Relaxed structures: MgZn5S3Te3

In MgZn5S3Te3, one S atom in 9 (site 1 of 3) was replaced by As or Sb. All runs used one cell of 36 atoms, in which the atoms and the lattice relaxed.

MgZn5S3Te3 (P3m1), relaxed in HSE06:
{"group": "P3m1", "cell": {"a": 4.113, "c": 20.413}, "sites": [["Mg", "1c", "2/3", "1/3", 0.0111], ["S", "1c", "2/3", "1/3", 0.131], ["S", "1c", "2/3", "1/3", 0.4596], ["S", "1c", "2/3", "1/3", 0.788], ["Te", "1b", "1/3", "2/3", 0.2937], ["Te", "1b", "1/3", "2/3", 0.6221], ["Te", "1b", "1/3", "2/3", 0.95], ["Zn", "1b", "1/3", "2/3", 0.1638], ["Zn", "1b", "1/3", "2/3", 0.492], ["Zn", "1b", "1/3", "2/3", 0.8202], ["Zn", "1c", "2/3", "1/3", 0.345], ["Zn", "1c", "2/3", "1/3", 0.6734]]}

As substituting for S (site 1 of 3) in MgZn5S3Te3 (P3m1), 1 in 9, relaxed in r2SCAN:
{"group": "P31m", "cell": {"a": 7.047, "c": 20.615}, "sites": [["As", "1a", 0, 0, 0.1301], ["Mg", "1a", 0, 0, 0.0082], ["Mg", "2b", "1/3", "2/3", 0.0157], ["S", "1a", 0, 0, 0.4598], ["S", "1a", 0, 0, 0.7874], ["S", "2b", "1/3", "2/3", 0.1332], ["S", "2b", "1/3", "2/3", 0.4621], ["S", "2b", "1/3", "2/3", 0.7855], ["Te", "3c", 0, 0.332, 0.6214], ["Te", "3c", 0, 0.3368, 0.2952], ["Te", "3c", 0, 0.3398, 0.9463], ["Zn", "1a", 0, 0, 0.3456], ["Zn", "1a", 0, 0, 0.6751], ["Zn", "2b", "1/3", "2/3", 0.3489], ["Zn", "2b", "1/3", "2/3", 0.6732], ["Zn", "3c", 0, 0.33, 0.1617], ["Zn", "3c", 0, 0.3319, 0.492], ["Zn", "3c", 0, 0.3356, 0.8189]]}

As substituting for S (site 1 of 3) in MgZn5S3Te3 (P3m1), 1 in 9, relaxed in PBEsol:
{"group": "P31m", "cell": {"a": 6.984, "c": 20.52}, "sites": [["As", "1a", 0, 0, 0.1311], ["Mg", "1a", 0, 0, 0.0087], ["Mg", "2b", "1/3", "2/3", 0.0168], ["S", "1a", 0, 0, 0.4596], ["S", "1a", 0, 0, 0.7873], ["S", "2b", "1/3", "2/3", 0.1346], ["S", "2b", "1/3", "2/3", 0.4622], ["S", "2b", "1/3", "2/3", 0.7851], ["Te", "3c", 0, 0.3316, 0.6208], ["Te", "3c", 0, 0.3371, 0.2951], ["Te", "3c", 0, 0.3408, 0.9452], ["Zn", "1a", 0, 0, 0.3456], ["Zn", "1a", 0, 0, 0.6751], ["Zn", "2b", "1/3", "2/3", 0.3493], ["Zn", "2b", "1/3", "2/3", 0.6728], ["Zn", "3c", 0, 0.3316, 0.4918], ["Zn", "3c", 0, 0.3318, 0.1627], ["Zn", "3c", 0, 0.3359, 0.818]]}

As substituting for S (site 1 of 3) in MgZn5S3Te3 (P3m1), 1 in 9, relaxed in HSE06:
{"group": "P31m", "cell": {"a": 7.08, "c": 20.708}, "sites": [["As", "1a", 0, 0, 0.1298], ["Mg", "1a", 0, 0, 0.0083], ["Mg", "2b", "1/3", "2/3", 0.0154], ["S", "1a", 0, 0, 0.4599], ["S", "1a", 0, 0, 0.7877], ["S", "2b", "1/3", "2/3", 0.1323], ["S", "2b", "1/3", "2/3", 0.4622], ["S", "2b", "1/3", "2/3", 0.7859], ["Te", "3c", 0, 0.332, 0.6216], ["Te", "3c", 0, 0.337, 0.2948], ["Te", "3c", 0, 0.3397, 0.9468], ["Zn", "1a", 0, 0, 0.3456], ["Zn", "1a", 0, 0, 0.6752], ["Zn", "2b", "1/3", "2/3", 0.349], ["Zn", "2b", "1/3", "2/3", 0.6733], ["Zn", "3c", 0, 0.3306, 0.1609], ["Zn", "3c", 0, 0.3318, 0.4924], ["Zn", "3c", 0, 0.3356, 0.8192]]}

Sb substituting for S (site 1 of 3) in MgZn5S3Te3 (P3m1), 1 in 9, relaxed in r2SCAN:
{"group": "P31m", "cell": {"a": 7.087, "c": 20.672}, "sites": [["Mg", "1a", 0, 0, 0.9977], ["Mg", "2b", "1/3", "2/3", 0.0157], ["S", "1a", 0, 0, 0.4597], ["S", "1a", 0, 0, 0.7874], ["S", "2b", "1/3", "2/3", 0.1337], ["S", "2b", "1/3", "2/3", 0.4635], ["S", "2b", "1/3", "2/3", 0.7839], ["Sb", "1a", 0, 0, 0.1284], ["Te", "3c", 0, 0.3309, 0.6216], ["Te", "3c", 0, 0.3393, 0.2974], ["Te", "3c", 0, 0.3476, 0.9445], ["Zn", "1a", 0, 0, 0.3454], ["Zn", "1a", 0, 0, 0.6752], ["Zn", "2b", "1/3", "2/3", 0.3511], ["Zn", "2b", "1/3", "2/3", 0.6718], ["Zn", "3c", 0, 0.3308, 0.4928], ["Zn", "3c", 0, 0.3378, 0.8173], ["Zn", "3c", 0, 0.3477, 0.1654]]}

Sb substituting for S (site 1 of 3) in MgZn5S3Te3 (P3m1), 1 in 9, relaxed in PBEsol:
{"group": "P31m", "cell": {"a": 7.022, "c": 20.576}, "sites": [["Mg", "1a", 0, 0, 0.9978], ["Mg", "2b", "1/3", "2/3", 0.0171], ["S", "1a", 0, 0, 0.4595], ["S", "1a", 0, 0, 0.7875], ["S", "2b", "1/3", "2/3", 0.1354], ["S", "2b", "1/3", "2/3", 0.4638], ["S", "2b", "1/3", "2/3", 0.7835], ["Sb", "1a", 0, 0, 0.1288], ["Te", "3c", 0, 0.3304, 0.621], ["Te", "3c", 0, 0.3394, 0.2973], ["Te", "3c", 0, 0.3498, 0.9434], ["Zn", "1a", 0, 0, 0.3454], ["Zn", "1a", 0, 0, 0.6754], ["Zn", "2b", "1/3", "2/3", 0.3515], ["Zn", "2b", "1/3", "2/3", 0.6714], ["Zn", "3c", 0, 0.3306, 0.4925], ["Zn", "3c", 0, 0.3379, 0.8164], ["Zn", "3c", 0, 0.3486, 0.1661]]}

Sb substituting for S (site 1 of 3) in MgZn5S3Te3 (P3m1), 1 in 9, relaxed in HSE06:
{"group": "P31m", "cell": {"a": 7.121, "c": 20.752}, "sites": [["Mg", "1a", 0, 0, 0.998], ["Mg", "2b", "1/3", "2/3", 0.0152], ["S", "1a", 0, 0, 0.4597], ["S", "1a", 0, 0, 0.7878], ["S", "2b", "1/3", "2/3", 0.1328], ["S", "2b", "1/3", "2/3", 0.4636], ["S", "2b", "1/3", "2/3", 0.7844], ["Sb", "1a", 0, 0, 0.1283], ["Te", "3c", 0, 0.3311, 0.6218], ["Te", "3c", 0, 0.3394, 0.2969], ["Te", "3c", 0, 0.3473, 0.9451], ["Zn", "1a", 0, 0, 0.3454], ["Zn", "1a", 0, 0, 0.6752], ["Zn", "2b", "1/3", "2/3", 0.351], ["Zn", "2b", "1/3", "2/3", 0.6719], ["Zn", "3c", 0, 0.3308, 0.4931], ["Zn", "3c", 0, 0.3375, 0.8175], ["Zn", "3c", 0, 0.3483, 0.1647]]}
